Relaxed structures from a DFT study of Sb on Si's site in SiO2 (P3221)

They can include metastable forms and reference structures, such as a clean host or a free molecule. Learned potentials proposed many of the starting structures, and made any amorphous part.

A periodic cell (O108SbSi53, charge -1), relaxed in r2SCAN:
162
Lattice="7.3794 -4.2605 -10.8317 0 8.521 -10.8317 7.3794 4.2605 10.8317" pbc="T T T"
O 8.8 5.55 -17.525
O 5.74 3.626 -16.861
Si 6.277 2.231 -16.244
O 7.721 2.387 -15.558
O 7.7 5.99 -15.121
Si 8.698 1.885 -14.367
Si 6.261 6.234 -14.45
Si 11.121 6.285 -14.412
O 5.748 4.848 -13.801
O 8.082 0.566 -13.692
O 10.621 4.915 -13.74
O 8.798 3.074 -13.267
O 6.338 7.353 -13.282
O 11.172 7.411 -13.25
Si 4.814 4.218 -12.644
Si 9.677 4.254 -12.617
Si 7.134 -0.077 -12.549
O 3.86 5.342 -12.006
O 8.714 5.383 -11.971
O 6.185 1.093 -11.942
O 5.738 3.622 -11.463
O 3.318 7.835 -11.55
O 13.074 7.901 -11.471
O 7.998 -0.729 -11.401
O 10.61 3.675 -11.428
O 8.152 7.893 -11.441
Si 3.787 6.473 -10.857
Si 6.215 2.229 -10.802
Si 11.158 2.285 -10.82
Si 8.678 6.505 -10.807
Si 13.602 6.52 -10.83
O 7.698 2.435 -10.203
O 5.237 6.715 -10.183
O 10.14 6.755 -10.173
O 2.77 5.98 -9.707
O 12.608 6.033 -9.652
O 7.64 -2.362 -9.589
O 5.229 1.815 -9.588
O 10.172 1.782 -9.642
O 7.691 6.004 -9.625
Si 6.202 -2.189 -8.962
Si 3.76 2.038 -8.97
Si 8.697 1.973 -9.02
Si 1.312 6.229 -9.042
Si 6.225 6.242 -8.998
Si 11.152 6.266 -9.008
O 10.626 4.881 -8.375
O 8.139 9.152 -8.353
O 8.18 0.607 -8.341
O 5.686 4.883 -8.326
O 13.054 9.196 -8.336
O 8.734 3.125 -7.88
O 1.387 7.315 -7.869
O 6.223 -1.078 -7.778
O 3.799 3.158 -7.803
O 6.289 7.38 -7.85
O 11.232 7.378 -7.837
Sb 2.797 8.602 -7.401
Si 7.212 0.04 -7.172
Si 4.729 4.309 -7.153
Si 9.681 4.252 -7.228
Si 7.22 8.516 -7.189
Si 12.167 8.52 -7.176
O 11.174 1.11 -6.597
O 6.297 1.237 -6.588
O 8.751 5.393 -6.57
O 13.7 5.41 -6.615
O 3.804 5.475 -6.532
O 6.278 9.634 -6.517
O 11.194 9.618 -6.497
O 0.795 3.647 -6.057
O 10.617 3.619 -6.074
O 3.241 -0.634 -6.044
O 8.114 -0.547 -5.966
O 5.662 3.698 -5.979
O 8.173 7.89 -6.045
O 2.968 7.829 -5.548
Si 3.758 -2.005 -5.372
Si 8.697 -1.975 -5.448
Si 11.138 2.235 -5.436
Si 1.301 2.272 -5.387
Si 6.218 2.306 -5.384
Si 8.705 6.51 -5.405
Si 3.69 6.453 -5.225
O 10.143 -1.724 -4.756
O 2.771 2.504 -4.773
O 12.611 2.451 -4.824
O 10.169 6.744 -4.777
O 5.221 -1.771 -4.743
O 7.682 2.527 -4.742
O 5.21 6.704 -4.713
O 12.62 5.964 -4.282
O 5.225 1.757 -4.234
O 10.148 1.771 -4.246
O 7.712 6.017 -4.233
O 5.214 10.318 -4.206
O 10.127 10.327 -4.195
O 2.79 5.728 -4.08
Si 3.764 2.009 -3.595
Si 8.692 2.004 -3.593
Si 13.579 1.997 -3.609
Si 6.252 6.234 -3.583
Si 11.177 6.22 -3.624
Si 8.663 10.578 -3.57
O 3.234 0.627 -2.968
O 8.201 0.611 -2.952
O 13.065 0.599 -2.985
O 5.76 4.841 -2.955
O 10.621 4.85 -2.978
O 8.143 9.188 -2.936
O 13.543 3.114 -2.453
O 11.265 7.331 -2.456
O 3.847 3.134 -2.445
O 8.752 3.116 -2.42
O 6.331 7.354 -2.42
O 8.707 11.71 -2.418
Si 2.325 0.03 -1.765
Si 7.251 -0.011 -1.803
Si 12.14 0.015 -1.793
Si 4.773 4.281 -1.802
Si 9.686 4.272 -1.793
Si 7.224 8.529 -1.782
O 6.318 1.152 -1.188
O 8.771 5.445 -1.169
O 3.887 5.481 -1.195
O 6.249 9.646 -1.152
O 11.233 1.179 -1.143
O 1.499 1.189 -1.045
O 5.747 3.684 -0.658
O 10.589 3.663 -0.604
O 8.175 7.933 -0.616
Si 6.233 2.283 -0.037
Si 11.132 2.283 0.033
Si 8.695 6.544 0.016
Si 1.447 2.283 0.181
O 2.855 3.224 0.355
O 7.696 10.982 0.608
O 7.668 2.497 0.659
O 12.55 2.559 0.72
O 5.238 6.789 0.655
O 10.149 6.777 0.675
O 5.146 1.837 1.068
O 10.114 1.743 1.168
O 7.689 6.016 1.168
O 2.547 1.168 1.431
Si 3.656 2.342 1.458
Si 8.669 2.002 1.823
Si 6.229 6.255 1.812
O 5.684 4.866 2.429
O 8.162 9.077 2.392
O 10.614 4.913 2.494
O 3.807 3.1 2.896
O 8.748 3.132 2.974
O 6.298 7.345 3
Si 4.734 4.234 3.578
Si 9.681 4.265 3.642
Si 7.246 8.509 3.595
O 8.73 5.389 4.3
O 5.665 3.612 4.744
Si 6.207 2.266 5.445
O 7.668 2.533 6.074
O 7.684 6.055 6.624

A periodic cell (O108SbSi53, charge -1), relaxed in r2SCAN:
162
Lattice="7.3794 -4.2605 -10.8317 0 8.521 -10.8317 7.3794 4.2605 10.8317" pbc="T T T"
Sb 9.011 4.257 -18.057
O 5.668 3.556 -16.94
Si 6.229 2.156 -16.365
O 7.645 2.423 -15.652
O 7.775 6.12 -15.191
Si 8.679 1.974 -14.491
Si 6.328 6.252 -14.51
Si 11.167 6.394 -14.324
O 5.918 4.801 -13.921
O 8.133 0.627 -13.788
O 10.594 4.976 -13.804
O 8.755 3.14 -13.369
O 6.342 7.336 -13.305
O 11.394 7.325 -13.02
Si 4.932 4.239 -12.769
Si 9.663 4.283 -12.686
Si 7.198 -0.002 -12.636
O 4.021 5.456 -12.254
O 6.252 1.13 -11.982
O 8.701 5.396 -12.017
O 8.133 -0.63 -11.483
O 10.585 3.644 -11.514
O 5.774 3.66 -11.515
O 3.21 7.798 -11.467
O 8.156 7.912 -11.471
O 13.297 7.975 -11.356
Si 3.785 6.381 -10.948
Si 8.67 6.516 -10.851
Si 8.679 -1.978 -10.781
Si 6.223 2.269 -10.833
Si 11.121 2.277 -10.846
O 7.69 2.454 -10.199
O 5.176 6.654 -10.178
O 10.146 6.734 -10.241
O 2.754 5.566 -10.019
O 5.208 1.838 -9.659
O 10.142 1.774 -9.662
O 7.682 6.029 -9.673
O 12.616 6.047 -9.665
O 7.645 -2.429 -9.62
Si 1.429 5.824 -9.122
Si 11.143 6.272 -9.06
Si 8.686 1.994 -9.015
Si 3.764 2.055 -8.974
Si 6.218 6.233 -9.02
Si 6.229 -2.159 -8.906
O 3.062 9.001 -8.548
O 10.618 4.904 -8.392
O 8.162 9.152 -8.367
O 8.182 0.63 -8.32
O 5.787 4.839 -8.337
O 13.044 9.223 -8.333
O 8.739 3.145 -7.886
O 6.286 7.385 -7.89
O 11.171 7.42 -7.924
O 3.824 3.197 -7.829
O 1.793 6.539 -7.776
O 6.366 -1.111 -7.681
Si 4.778 4.335 -7.173
Si 9.697 4.26 -7.232
Si 7.211 8.52 -7.222
Si 12.113 8.519 -7.22
Si 7.225 0.135 -7.108
O 13.744 5.367 -6.757
O 9.164 -2.285 -6.669
O 6.22 1.325 -6.664
O 11.206 1.062 -6.61
O 3.944 5.564 -6.6
O 6.284 9.651 -6.552
O 8.759 5.372 -6.542
O 11.172 9.616 -6.512
O 0.8 3.627 -6.119
O 10.666 3.596 -6.126
O 8.164 7.89 -6.077
O 3.235 -0.651 -6.049
O 5.625 3.731 -5.933
O 3.055 8.038 -5.893
O 8.056 -0.182 -5.752
Si 11.143 2.203 -5.465
Si 3.764 -2.015 -5.378
Si 1.307 2.263 -5.425
Si 6.175 2.323 -5.387
Si 8.655 6.513 -5.404
Si 3.692 6.647 -5.425
Si 8.809 -1.571 -5.321
O 5.237 -1.787 -4.772
O 12.587 2.422 -4.781
O 2.763 2.483 -4.776
O 10.112 6.744 -4.751
O 7.63 2.555 -4.734
O 5.143 6.88 -4.712
O 10.139 -1.317 -4.43
O 12.572 5.848 -4.426
O 10.108 1.779 -4.301
O 2.744 5.938 -4.292
O 7.614 6.054 -4.261
O 5.183 10.383 -4.257
O 5.2 1.721 -4.24
O 10.148 10.305 -4.195
Si 11.186 6.194 -3.678
Si 3.742 1.977 -3.594
Si 8.669 2.012 -3.623
Si 13.602 1.987 -3.608
Si 6.156 6.306 -3.605
Si 8.671 10.521 -3.589
O 8.173 0.633 -2.956
O 10.643 4.849 -2.98
O 5.664 4.906 -2.961
O 8.156 9.126 -2.968
O 3.204 0.609 -2.927
O 13.151 0.596 -2.927
O 13.632 3.125 -2.458
O 11.393 7.328 -2.55
O 3.81 3.112 -2.45
O 8.777 3.106 -2.433
O 6.264 7.393 -2.408
O 8.696 11.643 -2.425
Si 2.282 -0.027 -1.755
Si 7.226 -0.006 -1.818
Si 4.741 4.259 -1.805
Si 9.707 4.258 -1.804
Si 7.226 8.523 -1.789
Si 12.31 0.017 -1.673
O 6.264 1.125 -1.201
O 3.807 5.402 -1.158
O 8.778 5.411 -1.174
O 1.376 1.117 -1.072
O 11.395 1.189 -1.056
O 6.341 9.699 -1.132
O 8.173 7.883 -0.652
O 5.667 3.614 -0.648
O 10.643 3.667 -0.628
Si 6.159 2.215 -0.005
Si 8.669 6.504 0.016
Si 11.188 2.324 0.071
Si 6.327 10.786 0.07
O 7.619 2.465 0.645
O 5.199 6.792 0.632
O 2.744 2.579 0.683
O 10.107 6.737 0.695
O 12.575 2.673 0.817
O 7.774 10.919 0.751
O 5.147 1.645 1.105
O 10.116 1.775 1.147
O 7.63 5.961 1.127
Si 3.695 1.873 1.815
Si 8.656 2.007 1.793
Si 6.175 6.192 1.78
O 8.052 8.698 2.143
O 5.628 4.783 2.327
O 10.67 4.921 2.517
O 8.755 3.15 2.93
O 3.94 2.956 2.993
O 6.217 7.191 3.058
Si 7.223 8.381 3.501
Si 4.778 4.182 3.567
Si 9.697 4.258 3.622
O 8.742 5.375 4.276
O 5.785 3.675 4.731
Si 6.22 2.281 5.412
O 7.686 2.484 6.06
O 7.69 6.062 6.59

A periodic cell (O48SbSi23, charge -1), relaxed in r2SCAN:
72
Lattice="-4.9196 -8.521 0 -9.8392 0 0 0 0 -10.8317" pbc="T T T"
Si -6.139 -1.927 -10.72
O -11.877 -6.039 -10.29
O -6.929 -5.968 -10.249
O -9.524 -1.81 -10.171
O -4.631 -1.73 -10.19
O -9.349 -6.667 -9.716
O -4.515 -6.639 -9.667
O -2.173 -2.52 -9.747
O -7.103 -2.498 -9.556
Si -10.863 -6.705 -9.167
Si -3.605 -2.233 -9.056
Si -5.986 -6.453 -9.035
Si -8.604 -2.408 -8.963
O -11.214 -8.209 -8.8
O -9.165 -3.864 -8.52
O -6.472 -7.86 -8.399
O -4.09 -3.603 -8.36
O -3.486 -1.068 -7.956
O -10.909 -5.687 -7.866
O -5.983 -5.342 -7.865
O -8.664 -1.488 -7.652
Sb -12.833 -8.185 -7.37
Si -10.041 -4.454 -7.285
Si -2.506 -0.003 -7.263
Si -5.02 -4.229 -7.187
O -8.293 -7.378 -6.55
O -10.993 -3.312 -6.641
O -5.937 -3.065 -6.562
O -9.045 -4.935 -6.097
O -4.088 -4.921 -6.067
O -1.644 -0.768 -6.149
O -6.585 -0.486 -6.115
O -13.893 -7.636 -5.682
Si -11.036 -2.165 -5.495
Si -6.082 -1.857 -5.482
Si -8.468 -6.267 -5.401
Si -3.698 -6.196 -5.125
O -9.609 -1.931 -4.809
O -4.625 -1.625 -4.799
O -11.962 -5.993 -4.75
O -7.044 -5.946 -4.702
O -9.496 -6.797 -4.27
O -2.252 -2.618 -4.345
O -7.066 -2.401 -4.304
O -4.544 -6.117 -3.75
Si -8.53 -2.247 -3.668
Si -3.657 -2.213 -3.656
Si -10.95 -6.533 -3.616
Si -6.103 -6.309 -3.434
O -8.959 -3.647 -2.987
O -11.494 -7.894 -2.942
O -6.453 -7.807 -2.943
O -4.318 -3.492 -2.938
O -8.523 -1.093 -2.525
O -3.419 -1.076 -2.53
O -10.825 -5.416 -2.447
O -6.284 -5.241 -2.233
Si -12.493 -8.508 -1.826
Si -7.426 -8.475 -1.839
Si -9.907 -4.245 -1.834
Si -5.165 -4.169 -1.736
O -13.418 -7.353 -1.182
O -8.359 -7.316 -1.217
O -10.87 -3.102 -1.219
O -6.069 -3.058 -1.032
O -8.945 -4.804 -0.67
O -4.098 -4.831 -0.703
O -1.618 -0.607 -0.657
O -6.695 -0.613 -0.631
Si -8.389 -6.182 -0.061
Si -13.373 -6.2 -0.047
Si -10.964 -2.01 -0.03

A periodic cell (O48SbSi23, charge +1), relaxed in HSE06:
72
Lattice="-4.9196 -8.521 0 -9.8392 0 0 0 0 -10.8317" pbc="T T T"
Si -3.613 -6.255 -10.82
Si -6.081 -1.988 -10.821
O -9.524 -1.837 -10.26
O -11.972 -5.995 -10.224
O -7.019 -5.974 -10.198
O -4.632 -1.738 -10.174
O -9.47 -6.7 -9.701
O -2.157 -2.486 -9.688
O -4.566 -6.738 -9.602
O -7.073 -2.486 -9.626
Si -10.932 -6.485 -9.111
Si -8.583 -2.409 -9.103
Si -6.045 -6.458 -9.003
Si -3.601 -2.224 -9.033
O -11.405 -7.981 -8.591
O -9.11 -3.78 -8.466
O -4.102 -3.594 -8.352
O -6.559 -7.831 -8.342
O -5.99 -5.32 -7.855
O -3.522 -1.089 -7.894
O -10.942 -5.512 -7.826
O -8.669 -1.336 -7.84
Sb -12.504 -8.512 -7.208
Si -7.489 -8.509 -7.213
Si -10 -4.334 -7.227
Si -5.076 -4.166 -7.212
O -13.587 -7.156 -6.614
O -10.915 -3.179 -6.587
O -6.02 -2.985 -6.617
O -8.441 -7.414 -6.523
O -9.031 -4.907 -6.082
O -1.623 -0.663 -6.095
O -4.193 -4.72 -5.966
O -6.524 -0.541 -5.805
Si -8.525 -6.271 -5.393
Si -10.958 -2.041 -5.436
Si -3.666 -6.096 -5.34
Si -6.018 -2.037 -5.313
O -11.997 -6.027 -4.808
O -9.473 -1.78 -4.843
O -7.082 -5.999 -4.738
O -4.556 -1.814 -4.728
O -9.553 -6.755 -4.25
O -4.611 -6.674 -4.19
O -7.049 -2.556 -4.205
O -2.094 -2.517 -4.239
Si -11.006 -6.516 -3.61
Si -6.088 -6.483 -3.567
Si -8.529 -2.269 -3.618
Si -3.538 -2.288 -3.563
O -11.539 -7.884 -2.958
O -6.56 -7.895 -2.969
O -9.086 -3.636 -2.997
O -4.09 -3.655 -2.917
O -10.946 -5.396 -2.458
O -8.475 -1.129 -2.481
O -6.026 -5.372 -2.406
O -3.49 -1.148 -2.428
Si -12.472 -8.517 -1.803
Si -7.487 -8.509 -1.802
Si -10.003 -4.256 -1.827
Si -5.064 -4.249 -1.771
O -8.41 -7.349 -1.177
O -10.964 -3.129 -1.196
O -13.406 -7.385 -1.135
O -6.004 -3.106 -1.142
O -9.034 -4.85 -0.678
O -4.151 -4.876 -0.601
O -6.63 -0.625 -0.637
O -1.638 -0.602 -0.637
Si -8.464 -6.214 -0.038
Si -1.169 -2.014 -0.037

A periodic cell (O48SbSi23, net moment 1 μB), relaxed in HSE06:
72
Lattice="-4.9196 -8.521 0 -9.8392 0 0 0 0 -10.8317" pbc="T T T"
Si -6.115 -1.958 -10.779
O -11.909 -6.004 -10.284
O -6.931 -6.015 -10.243
O -9.542 -1.839 -10.216
O -4.64 -1.724 -10.187
O -9.377 -6.655 -9.722
O -2.186 -2.533 -9.731
O -4.494 -6.712 -9.585
O -7.094 -2.48 -9.604
Si -10.872 -6.569 -9.172
Si -3.615 -2.232 -9.055
Si -5.995 -6.484 -9.014
Si -8.591 -2.369 -9.027
O -11.239 -8.09 -8.747
O -9.115 -3.783 -8.46
O -6.496 -7.871 -8.368
O -4.126 -3.593 -8.367
O -10.917 -5.576 -7.881
O -5.982 -5.355 -7.863
O -3.498 -1.083 -7.94
O -8.644 -1.335 -7.785
Sb -12.615 -8.27 -7.318
Si -10.017 -4.38 -7.256
Si -5.065 -4.203 -7.208
Si -2.539 -0.004 -7.243
O -8.365 -7.386 -6.568
O -10.96 -3.243 -6.614
O -6.019 -3.061 -6.594
O -13.916 -7.468 -6.086
O -9.059 -4.931 -6.083
O -1.678 -0.729 -6.099
O -4.132 -4.808 -6.034
O -6.554 -0.531 -6.001
Si -11.023 -2.114 -5.456
Si -8.515 -6.286 -5.409
Si -6.077 -1.952 -5.419
Si -3.73 -6.143 -5.224
O -12.01 -6.047 -4.809
O -9.575 -1.843 -4.813
O -4.614 -1.764 -4.776
O -7.094 -5.991 -4.705
O -9.556 -6.818 -4.297
O -2.196 -2.603 -4.29
O -7.082 -2.464 -4.267
O -4.595 -6.352 -3.894
Si -11 -6.545 -3.641
Si -8.549 -2.254 -3.646
Si -3.627 -2.287 -3.617
Si -6.14 -6.396 -3.469
O -11.549 -7.894 -2.962
O -6.526 -7.868 -2.953
O -9.029 -3.645 -3.006
O -4.225 -3.613 -2.924
O -10.876 -5.424 -2.489
O -8.517 -1.117 -2.498
O -3.482 -1.138 -2.494
O -6.221 -5.306 -2.284
Si -9.944 -4.28 -1.849
Si -7.577 0 -1.817
Si -2.551 -0.014 -1.829
Si -5.14 -4.231 -1.743
O -8.384 -7.376 -1.189
O -10.912 -3.173 -1.196
O -13.421 -7.388 -1.139
O -6.039 -3.086 -1.084
O -8.949 -4.859 -0.719
O -1.634 -0.659 -0.674
O -6.657 -0.621 -0.65
O -4.154 -4.886 -0.641
Si -8.389 -6.216 -0.071
Si -13.408 -6.242 -0.006
Si -10.994 -2.055 -0.04

A periodic cell (O48SbSi23, charge -1), relaxed in HSE06:
72
Lattice="-4.9196 -8.521 0 -9.8392 0 0 0 0 -10.8317" pbc="T T T"
Si -8.55 -6.318 -10.81
Si -10.93 -1.977 -10.813
O -12.017 -5.999 -10.171
O -4.738 -1.839 -10.217
O -7.18 -5.96 -10.048
O -7.171 -2.837 -9.963
O -9.535 -1.791 -10.043
O -9.638 -6.969 -9.82
O -2.222 -2.451 -9.777
O -4.684 -6.59 -9.68
Si -11.076 -6.757 -9.073
Si -8.518 -2.658 -9.093
Si -3.652 -2.214 -9.091
Si -6.084 -6.33 -8.934
O -9.243 -4.071 -8.742
O -11.748 -8.138 -8.629
O -6.546 -7.714 -8.263
O -4.031 -3.567 -8.311
O -3.549 -0.994 -8.048
O -10.827 -5.784 -7.807
O -5.977 -5.186 -7.795
O -8.201 -2.018 -7.702
Si -9.979 -4.503 -7.366
Si -7.5 -8.516 -7.254
Sb -8.249 -0.005 -7.267
Si -5.055 -4.019 -7.14
O -13.14 -6.52 -6.81
O -10.9 -3.334 -6.713
O -5.9 -2.74 -6.69
O -8.441 -7.518 -6.43
O -1.599 -0.798 -6.273
O -8.952 -4.948 -6.197
O -6.841 -0.387 -5.886
O -4.31 -4.454 -5.77
Si -11.007 -2.182 -5.584
Si -8.555 -6.287 -5.403
Si -3.593 -5.869 -5.418
Si -6.168 -1.765 -5.43
O -9.616 -1.926 -4.823
O -7.125 -6.024 -4.724
O -4.741 -1.545 -4.666
O -12.07 -5.698 -4.572
O -2.279 -2.534 -4.483
O -4.606 -6.72 -4.449
O -9.633 -6.665 -4.269
O -7.114 -2.525 -4.34
Si -6.005 -6.525 -3.687
Si -8.55 -2.291 -3.672
Si -3.637 -2.195 -3.695
Si -11.058 -6.415 -3.564
O -6.454 -7.922 -3.024
O -11.588 -7.808 -2.953
O -4.075 -3.602 -3.047
O -8.993 -3.659 -2.94
O -8.52 -1.094 -2.576
O -5.881 -5.439 -2.507
O -3.369 -1.152 -2.482
O -10.896 -5.389 -2.336
Si -4.987 -4.253 -1.903
Si -12.518 -8.514 -1.84
Si -7.374 -8.517 -1.839
Si -9.922 -4.258 -1.766
O -5.955 -3.108 -1.351
O -8.29 -7.367 -1.186
O -13.437 -7.405 -1.109
O -10.815 -3.078 -1.148
O -4.063 -4.843 -0.719
O -6.686 -0.706 -0.719
O -1.518 -0.583 -0.664
O -9.013 -4.923 -0.63
Si -6.148 -2.099 -0.113
Si -3.621 -6.22 -0.001

A periodic cell (O48SbSi23, charge -3), relaxed in HSE06:
72
Lattice="-4.9196 -8.521 0 -9.8392 0 0 0 0 -10.8317" pbc="T T T"
Si -8.5 -6.255 -10.827
Si -10.925 -1.947 -10.82
Si -6.019 -1.573 -10.639
O -11.94 -6.261 -10.377
O -4.391 -1.691 -10.312
O -7.025 -6.023 -10.203
O -9.464 -1.681 -10.242
O -9.418 -6.847 -9.683
O -4.589 -6.748 -9.664
O -7.047 -2.455 -9.678
O -2.033 -2.425 -9.6
O -6.207 -0.164 -9.57
Si -11.013 -6.959 -9.191
Si -3.533 -2.169 -9.067
Si -6.024 -6.456 -9.019
Si -8.47 -2.119 -9.017
O -9.045 -3.487 -8.37
O -4.146 -3.504 -8.405
O -6.537 -7.793 -8.286
O -10.834 -5.456 -8.228
O -8.451 -0.932 -7.958
O -5.977 -5.28 -7.915
O -3.485 -1.064 -7.89
Si -10.035 -4.354 -7.434
Sb -11.86 -8.349 -7.284
Si -5.092 -4.106 -7.251
Si -2.51 -0.015 -7.174
O -11.082 -3.333 -6.709
O -6.054 -2.986 -6.601
O -13.363 -7.235 -6.461
O -8.372 -7.486 -6.412
O -9.076 -4.985 -6.257
O -4.183 -4.695 -6.067
O -1.57 -0.779 -6.121
Si -11.043 -2.243 -5.519
Si -8.559 -6.238 -5.409
Si -3.623 -6.07 -5.411
Si -6.251 -2.258 -5.146
O -9.625 -2.255 -4.852
O -7.446 -1.212 -4.943
O -12.019 -5.69 -4.769
O -7.148 -5.967 -4.688
O -4.777 -1.769 -4.668
O -2.317 -2.592 -4.401
O -9.635 -6.657 -4.287
O -4.628 -6.444 -4.192
O -6.945 -3.266 -4.069
Si -8.345 -2.317 -3.821
Si -11.075 -6.327 -3.633
Si -3.664 -2.248 -3.606
Si -6.079 -6.325 -3.526
O -11.738 -7.666 -3.098
O -6.47 -7.781 -2.934
O -8.999 -3.584 -2.886
O -4.136 -3.558 -2.821
O -8.505 -1.157 -2.649
O -3.409 -1.044 -2.566
O -10.907 -5.305 -2.411
O -6.057 -5.275 -2.311
Si -7.609 -0.011 -1.989
Si -7.439 -8.452 -1.836
Si -9.924 -4.188 -1.775
Si -5.101 -4.131 -1.634
O -13.534 -7.532 -1.188
O -8.388 -7.311 -1.226
O -10.909 -3.085 -1.117
O -6.473 -0.648 -1.086
O -5.891 -2.999 -0.893
O -4.086 -4.953 -0.657
O -9.057 -4.872 -0.592
O -1.653 -0.584 -0.644
Si -13.442 -6.369 -0.065

A periodic cell (O48SbSi23, charge -2, net moment 1 μB), relaxed in HSE06:
72
Lattice="-4.9196 -8.521 0 -9.8392 0 0 0 0 -10.8317" pbc="T T T"
Si -10.956 -1.954 -10.759
Si -6.111 -1.97 -10.829
O -11.938 -5.836 -10.384
O -6.961 -6.051 -10.232
O -4.638 -1.766 -10.201
O -9.569 -1.589 -10.055
O -9.458 -6.613 -9.79
O -4.515 -6.73 -9.661
O -2.183 -2.462 -9.654
O -7.131 -2.438 -9.691
Si -10.969 -6.459 -9.235
Si -5.977 -6.521 -9.034
Si -3.641 -2.219 -9.025
O -11.545 -7.875 -8.855
Si -8.519 -2.113 -8.909
O -6.53 -7.883 -8.378
O -9.093 -3.568 -8.434
O -4.167 -3.561 -8.322
O -10.909 -5.4 -8.006
O -5.962 -5.391 -7.888
O -3.549 -1.049 -7.926
O -8.371 -1.118 -7.708
Si -10.009 -4.262 -7.316
Si -7.479 -8.512 -7.235
Si -5.094 -4.232 -7.178
Sb -11.726 -8.486 -6.925
O -8.41 -7.379 -6.578
O -11.01 -3.204 -6.625
O -13.434 -7.305 -6.543
O -6.116 -3.18 -6.529
O -9.045 -4.89 -6.174
O -1.694 -0.697 -6.087
O -4.159 -4.792 -5.998
Si -8.533 -6.229 -5.455
Si -3.621 -6.216 -5.41
Si -11.022 -2.094 -5.448
Si -6.221 -2.279 -5.172
O -7.341 -1.126 -4.921
O -7.082 -6.039 -4.79
O -9.598 -1.931 -4.813
O -12.037 -5.883 -4.693
O -4.718 -1.831 -4.733
O -9.549 -6.664 -4.288
O -2.241 -2.554 -4.312
O -4.608 -6.651 -4.186
O -6.96 -3.19 -4.033
Si -8.323 -2.201 -3.805
Si -6.086 -6.503 -3.611
Si -10.983 -6.39 -3.597
Si -3.657 -2.293 -3.617
O -6.563 -7.927 -3.011
O -9.094 -3.454 -2.983
O -11.429 -7.76 -2.901
O -4.168 -3.649 -2.921
O -8.337 -1.118 -2.549
O -3.52 -1.145 -2.483
O -6.084 -5.432 -2.402
O -10.851 -5.286 -2.435
Si -12.402 -8.492 -1.855
Si -5.152 -4.264 -1.802
Si -9.881 -4.146 -1.825
Si -2.574 -0.013 -1.843
O -13.376 -7.397 -1.168
O -8.389 -7.354 -1.22
O -6.047 -3.123 -1.124
O -10.823 -3.119 -1.015
O -8.852 -4.816 -0.763
O -4.209 -4.896 -0.663
O -6.538 -0.6 -0.707
O -1.671 -0.626 -0.661
Si -8.411 -6.196 -0.089
Si -13.415 -6.238 -0.048

A periodic cell (O48SbSi23, charge -5), relaxed in HSE06:
72
Lattice="-4.9196 -8.521 0 -9.8392 0 0 0 0 -10.8317" pbc="T T T"
Si -8.627 -6.399 -10.774
Si -5.999 -2.166 -10.789
Si -13.235 -6.498 -10.742
Si -10.733 -1.908 -10.694
O -11.83 -5.646 -10.532
O -2.099 -2.688 -9.951
O -4.609 -1.878 -10.01
O -7.294 -6.134 -9.928
O -9.741 -6.911 -9.757
O -4.748 -6.211 -9.833
O -7.187 -2.467 -9.757
O -9.608 -1.48 -9.612
O -12.541 -7.521 -9.451
Si -11.262 -6.546 -9.185
Si -3.392 -2.344 -9.068
Si -6.036 -6.237 -8.944
Si -8.427 -2.251 -8.719
O -9.107 -3.722 -8.519
O -11.141 -5.235 -8.154
O -3.812 -3.636 -8.231
O -6.218 -7.599 -8.099
O -2.972 -1.107 -8.141
O -6.024 -4.998 -7.912
Si -10.052 -4.369 -7.379
O -8.021 -1.698 -7.311
Si -4.997 -3.985 -7.159
Si -2.237 -0.022 -7.209
Sb -11.055 -7.849 -6.773
O -5.68 -2.612 -6.811
O -8.353 -7.766 -6.506
O -12.958 -7.038 -6.548
O -10.874 -3.267 -6.523
O -9.094 -5.177 -6.379
O -1.298 -0.733 -6.132
O -4.304 -4.753 -5.928
Si -6.799 -1.711 -5.837
Si -8.939 -6.552 -5.517
Si -3.652 -6.144 -5.371
Si -1.275 -2.161 -5.366
O -7.377 -3.068 -4.977
O -7.395 -6.296 -4.836
O -7.862 -0.847 -4.849
O -2.733 -2.382 -4.723
O -4.834 -6.783 -4.461
O -5.252 -1.517 -4.494
O -12.271 -5.739 -4.377
O -10.007 -2.172 -4.246
O -9.672 -6.506 -4.044
Si -8.35 -2.207 -3.923
Si -6.263 -6.546 -3.754
Si -4.022 -2.131 -3.747
Si -11.104 -6.206 -3.377
O -4.291 -3.557 -3.013
O -6.563 -7.917 -2.928
O -8.567 -3.646 -2.924
O -11.499 -7.541 -2.591
O -6.128 -5.376 -2.646
O -8.123 -1.319 -2.498
O -3.44 -1.214 -2.487
O -10.863 -4.924 -2.429
Si -5.003 -4.472 -1.895
Si -9.6 -4.106 -1.832
Si -7.408 -0.125 -1.751
Si -2.535 -0.09 -1.792
O -8.402 -7.533 -1.071
O -3.953 -5.379 -1.15
O -10.18 -2.842 -1.015
O -13.415 -7.817 -0.918
O -5.8 -3.477 -0.87
O -6.279 -0.838 -0.804
O -8.909 -5.033 -0.706
O -1.573 -0.635 -0.602
